Relaxed structures: Si3N4

In Si3N4, every N atom was replaced by P, As or Sb. Each began in the structure of Si3N4, and the atoms and the lattice relaxed within its symmetry.

Si3N4 (Fd-3m), relaxed in MS2 (VASP):
{"group": "Fd-3m", "origin": 2, "cell": {"a": 7.723}, "sites": [["N", "32e", 0.0075, 0.0075, 0.7425], ["Si", "8a", 0.125, 0.125, 0.125], ["Si", "16d", 0, 0, 0.5]]}

Si3P4 (Fd-3m), relaxed in r2SCAN (our DFT code):
{"group": "Fd-3m", "origin": 2, "cell": {"a": 9.85}, "sites": [["P", "32e", 0.0096, 0.0096, 0.7404], ["Si", "8a", 0.125, 0.125, 0.125], ["Si", "16d", 0, 0, 0.5]]}

Si3P4 (Fd-3m), relaxed in PBEsol (our DFT code):
{"group": "Fd-3m", "origin": 2, "cell": {"a": 9.814}, "sites": [["P", "32e", 0.0093, 0.0093, 0.7407], ["Si", "8a", 0.125, 0.125, 0.125], ["Si", "16d", 0, 0, 0.5]]}

Si3P4 (Fd-3m), relaxed in MS2 (VASP):
{"group": "Fd-3m", "origin": 2, "cell": {"a": 9.786}, "sites": [["P", "32e", 0.0099, 0.0099, 0.7401], ["Si", "8a", 0.125, 0.125, 0.125], ["Si", "16d", 0, 0, 0.5]]}

Si3As4 (Fd-3m), relaxed in r2SCAN (our DFT code):
{"group": "Fd-3m", "origin": 2, "cell": {"a": 10.353}, "sites": [["As", "32e", 0.0094, 0.0094, 0.7406], ["Si", "8a", 0.125, 0.125, 0.125], ["Si", "16d", 0, 0, 0.5]]}

Si3As4 (Fd-3m), relaxed in PBEsol (our DFT code):
{"group": "Fd-3m", "origin": 2, "cell": {"a": 10.327}, "sites": [["As", "32e", 0.0093, 0.0093, 0.7407], ["Si", "8a", 0.125, 0.125, 0.125], ["Si", "16d", 0, 0, 0.5]]}

Si3As4 (Fd-3m), relaxed in MS2 (VASP):
{"group": "Fd-3m", "origin": 2, "cell": {"a": 10.279}, "sites": [["As", "32e", 0.0099, 0.0099, 0.7401], ["Si", "8a", 0.125, 0.125, 0.125], ["Si", "16d", 0, 0, 0.5]]}

Si3Sb4 (Fd-3m), unstable to distortion according to a learned potential, relaxed in r2SCAN (our DFT code):
{"group": "Fd-3m", "origin": 2, "cell": {"a": 11.359}, "sites": [["Sb", "32e", 0.0076, 0.0076, 0.7424], ["Si", "8a", 0.125, 0.125, 0.125], ["Si", "16d", 0, 0, 0.5]]}

Si3Sb4 (Fd-3m), unstable to distortion according to a learned potential, relaxed in PBEsol (our DFT code):
{"group": "Fd-3m", "origin": 2, "cell": {"a": 11.283}, "sites": [["Sb", "32e", 0.0076, 0.0076, 0.7424], ["Si", "8a", 0.125, 0.125, 0.125], ["Si", "16d", 0, 0, 0.5]]}

Si3Sb4 (Fd-3m), unstable to distortion according to a learned potential, relaxed in MS2 (VASP):
{"group": "Fd-3m", "origin": 2, "cell": {"a": 11.248}, "sites": [["Sb", "32e", 0.008, 0.008, 0.742], ["Si", "8a", 0.125, 0.125, 0.125], ["Si", "16d", 0, 0, 0.5]]}
